Crystal record: HfTa2Fe (P4/mmm)

This crystal was built from HfTi2Fe (P4/mmm; itself made from CoFe by substitution) by replacing Ti by Ta.

Method
Structure relaxed by LDA in the program VASP. Also run on that structure: r2SCAN (VASP). Relaxed separately: the machine-learned potential PET-OMat-S.

Computing times, on virtual CPUs of a shared server
Method | k-points | One run
LDA (VASP) | 13×13×6 | 3 min on 1 CPU
r2SCAN (VASP) | 13×13×6 | 4 min on 2 CPUs
PET-OMat-S | n/a | under 1 s on 1 CPU
One run is the wall time to compute the 4-atom cell from scratch, at fixed geometry with those k-points, plus any analysis of its bands, orbitals and charges, which differs between methods.

The density of states is a broadened average over interpolated bands, and can be 20% or more from the value at the Fermi level itself. The Fermi velocity is from interpolated bands, which at times puts it 10 to 20% too low. Bulk HfTa2Fe was computed with parallel spins. At its relaxed geometry under LDA, the lower of two antiparallel starts ends within 15 meV per magnetic atom, so the true order is left open.

Structure
The crystal is tetragonal (P4/mmm). Its primitive cell in extended XYZ format, in Å:
4
Lattice="3.0359 0 0 0 3.0359 0 0 0 7.0062" pbc="T T T"
Ta 1.518 1.518 1.481
Ta 1.518 1.518 5.525
Fe 0 0 0
Hf 0 0 3.503

Properties
Property | Method and value
Formation energy (eV/atom) | LDA gives −0.069, PET-OMat-S gives −0.023
Spin moment per atom (μB) | LDA gives 0.10, r2SCAN gives 0.21
Volume per atom (Å³) | LDA gives 16.14, PET-OMat-S gives 17.18
Bulk modulus (GPa) | PET-OMat-S gives 161
Density of states at E_F (states/eV per atom) | LDA gives 0.88, r2SCAN gives 0.75
Mean Fermi velocity (10⁵ m/s) | LDA gives 3.5, r2SCAN gives 4.3

It has no band gap in LDA, and the states at the Fermi level are mainly Fe d and Ta d. LDA in the program GPAW has no result, as it didn't converge within the allowed steps.

Stability
At 0 K, PET-OMat-S finds no imaginary vibration in a supercell of 64 atoms.